Ga5AlN3Sb3 (Pm)

The starting structure is that of GaSb (F-43m), with 1/2 of the Sb replaced by N and 1/6 of the Ga replaced by Al in one ordered arrangement.

Method
Structure relaxed by PBE in the program VASP. Relaxed separately: the machine-learned potential MACE-MPA-0.

Computing times, on virtual CPUs of a shared server
Method | k-points | One run
PBE (VASP) | 4×10×3 | not given
SCAN (GPAW) | 4×10×3 | 8.3 min on 8 CPUs
MACE-MPA-0 | n/a | under 1 s on 1 CPU
One run is the wall time to compute the 12-atom cell from scratch, at fixed geometry with those k-points, plus any analysis of its bands, orbitals and charges, which differs between methods.

The density of states is a broadened average over interpolated bands, and can be 20% or more from the value at the Fermi level itself.

Properties
Property | PBE | MACE-MPA-0
Formation energy (eV/atom) | −0.088 | −0.118
Volume per atom (Å³) | 22.82 | 22.74
Bulk modulus (GPa) | n/a | 23
Density of states within 0.4 eV of E_F (states/eV per atom) | 0.13 | n/a

It has no band gap in PBE.

Stability
At 0 K, MACE-MPA-0 finds it unstable, with imaginary vibration in a supercell of 48 atoms (down to 73i cm⁻¹).

Structure
The crystal is monoclinic (Pm). Its primitive cell in POSCAR format:
Ga5AlN3Sb3
1.0
-0.9929 7.7742 0
0 0 -3.2621
-10.7994 0.0166 0
N Al Ga Sb
3 1 5 3
Direct
0.437 0 0.0817
0.0751 0 0.873
0.7764 0.5 0.0588
0.5319 0.5 0.0317
0.8792 0 0.9869
0.3247 0 0.2452
0.8011 0 0.599
0.7946 0.5 0.2448
0.1966 0.5 0.8411
0.5756 0 0.3997
0.0741 0.5 0.3642
0.5337 0.5 0.7738